Triclinic NbZrW2C4 from first principles

This crystal was built from HfZrW2C4 (P2/m; itself made from HfWC2 by substitution) by replacing Hf by Nb, then rearranging the Zr and W atoms into a pattern of space group P-1.

The geometry is from r2SCAN (our DFT code, 500 eV cutoff) under symmetry constraints. Single-point runs followed with the hybrid HSE06 (our DFT code).

Computing times, on virtual CPUs of a shared AMD EPYC server
Method | k-points | One run
r2SCAN (our DFT code) | 6×6×6 | 2.7 min on 2 CPUs
r2SCAN (VASP) | 6×6×6 | not given
r2SCAN+rVV10+SOC (our DFT code) | 6×6×6 | 2.9 min on 6 CPUs
SCAN+rVV10 (VASP) | 6×6×6 | not given
HSE06 (our DFT code) | 6×6×6 | 2.8 min on 8 CPUs
One run is the wall time to compute the 16-atom cell from scratch, at fixed geometry with those k-points, plus any analysis of its bands, orbitals and charges, which differs between methods.

A machine-learned potential finds that this structure, once disturbed, distorts and gains at least 14 meV per atom. The formation energy's elemental references include diamond-cubic C. HSE06 tends to make a metal's bands too wide and its moments too large, so a GGA is often nearer to measurement. The density of states is a broadened average over interpolated bands, and can be 20% or more from the value at the Fermi level itself.

The crystal is triclinic (P-1). Its primitive cell in POSCAR format:
NbZrW2C4
1.0
1.8189 3.1566 -5.1527
1.8138 -3.1568 -5.1546
-3.6555 -0.0044 -5.1446
C Zr W Nb
8 2 4 2
Direct
0.7498 0.7618 0.7436
0.2664 0.2559 0.7376
0.2618 0.2497 0.2449
0.7452 0.7556 0.2508
0.2648 0.7525 0.2476
0.7464 0.2585 0.2533
0.2652 0.7531 0.7352
0.7468 0.2591 0.7409
0.0058 0.0058 0.9942
0.0058 0.5058 0.9942
0.5058 0.5058 0.9942
0.0058 0.0058 0.4942
0.5058 0.5058 0.4942
0.5058 0.0058 0.9942
0.5058 0.0058 0.4942
0.0058 0.5058 0.4942

At 0 K, PBEsol in our DFT code finds it unstable, with imaginary vibration at the zone centre (down to 77i cm⁻¹). In r2SCAN another ordering, of space group Imma, lies 26 meV/atom lower.

Formation energy (eV/atom): r2SCAN gives −0.365
Volume per atom (Å³): r2SCAN gives 11.12
Density of states within 0.4 eV of E_F (states/eV per atom): r2SCAN gives 0.36, HSE06 gives 0.30

It has no band gap in r2SCAN. It has none in HSE06 either.